Relaxed structures: MnO2

In MnO2, every O atom was replaced by S or Se. Each began in the structure of MnO2, and the atoms and the lattice relaxed within its symmetry.

MnSe2 (Cmmm), spin-polarized, unstable to distortion according to a learned potential, relaxed in PBEsol (VASP):
{"group": "Cmmm", "cell": {"a": 7.978, "b": 7.98, "c": 3.576}, "sites": [["Mn", "2a", 0, 0, 0], ["Mn", "2c", 0, 0.5, 0.5], ["Se", "4g", 0.1983, 0.5, 0], ["Se", "4j", 0, 0.1983, 0.5]]}

MnSe2 (Cmmm), spin-polarized, unstable to distortion according to a learned potential, relaxed in HSE06 (our DFT code):
{"group": "Cmmm", "cell": {"a": 8.206, "b": 8.207, "c": 3.89}, "sites": [["Mn", "2a", 0, 0, 0], ["Mn", "2c", 0, 0.5, 0.5], ["Se", "4g", 0.1887, 0.5, 0], ["Se", "4j", 0, 0.1886, 0.5]]}
